Relaxed structures: CsHgBr3

The crystal structure of CsHgBr3 at 0.5 GPa was changed from Pm-3m to Amm2 or I4/mcm. The composition was held, and the atoms and the lattice relaxed at 0.5 GPa within each structure's symmetry.

CsHgBr3 (Pm-3m), at 0.5 GPa, relaxed in PBE+D3 (VASP):
{"group": "Pm-3m", "cell": {"a": 5.596}, "sites": [["Br", "3c", 0, 0.5, 0.5], ["Cs", "1a", 0, 0, 0], ["Hg", "1b", 0.5, 0.5, 0.5]]}

CsHgBr3 (Amm2), at 0.5 GPa, relaxed in PBE (Quantum ESPRESSO):
{"group": "Amm2", "cell": {"a": 5.696, "b": 11.208, "c": 11.21}, "sites": [["Br", "2a", 0, 0, 0.272], ["Br", "2a", 0, 0, 0.7134], ["Br", "4d", 0, 0.2207, 0.9928], ["Br", "4e", 0.5, 0.25, 0.2428], ["Cs", "2b", 0.5, 0, 0.4926], ["Cs", "2b", 0.5, 0, 0.9929], ["Hg", "4d", 0, 0.25, 0.7429]]}

CsHgBr3 (I4/mcm), at 0.5 GPa, relaxed in PBE (Quantum ESPRESSO):
{"group": "I4/mcm", "cell": {"a": 7.892, "c": 11.48}, "sites": [["Br", "4a", 0, 0, 0.25], ["Br", "8h", 0.2126, 0.2874, 0.5], ["Cs", "4b", 0, 0.5, 0.25], ["Hg", "4c", 0, 0, 0]]}
